Computed properties of Ni2IrPtCu2Al2 (P-4m2)

This crystal was modelled from Ti2IrPtCu2Al2 (P-4m2) by replacing Ti by Ni.

Method
Structure relaxed by r2SCAN in the program VASP. Also run on that structure: the hybrid HSE06 (VASP) and RPA@r2SCAN (VASP). Relaxed separately: PBEsol (Quantum ESPRESSO).

Computing times, on virtual CPUs of a shared Intel Xeon server
Method | k-points | One run
r2SCAN (VASP) | 9×9×7 | not given
PBEsol (Quantum ESPRESSO) | 9×9×7 | 2.1 min on 8 CPUs
LAK (VASP) | 9×9×7 | not given
HSE06 (VASP) | 8×8×6 | not given
RPA@r2SCAN (VASP) | n/a | not given
One run is the wall time to compute the 8-atom cell from scratch, at fixed geometry with those k-points, plus any analysis of its bands, orbitals and charges, which differs between methods. HSE06 (VASP) takes its exact exchange from every second k-point along each axis. The RPA's time for a cell covers about twenty starts of its program, on the primitive cell and several k-meshes, which count as one run.

A machine-learned potential finds that this structure, once disturbed, distorts and gains at least 31 meV per atom. The properties listed below are for a state with no moment on Ni. The RPA's numerical error is about 5 meV per atom in a crystal with a clear gap and 15 in one without, or at times three times that, so it doesn't resolve smaller differences. Its formation energies count from magnetic elements whose own energies can be 0.1 to 0.2 eV per atom off. HSE06 tends to make a metal's bands too wide and its moments too large, so a GGA is often nearer to measurement. The density of states is a broadened average over interpolated bands, and can be 20% or more from the value at the Fermi level itself.

Structure
The crystal is tetragonal (P-4m2). Its primitive cell in extended XYZ format, in Å:
8
Lattice="4.2505 0 0 0 4.2505 0 0 0 5.5966" pbc="T T T"
Al 0 2.125 4.203
Al 2.125 0 1.394
Ni 0 2.125 1.378
Ni 2.125 0 4.218
Cu 2.125 2.125 0
Cu 0 0 2.798
Ir 0 0 0
Pt 2.125 2.125 2.798

Stability
At 0 K, the machine-learned potential PET-OMat-S finds it unstable, with imaginary vibration at the zone centre (down to 66i cm⁻¹).

Properties
Formation energy (eV/atom): r2SCAN gives −0.413, PBEsol gives −0.371, RPA@r2SCAN gives −0.376
Volume per atom (Å³): r2SCAN gives 12.64, PBEsol gives 12.51
Density of states at E_F (states/eV per atom): r2SCAN gives 0.53, HSE06 gives 0.29, PBEsol gives 0.58

It has no band gap in r2SCAN, and the states at the Fermi level are mainly Ni d and Ir d. It has none in HSE06 either.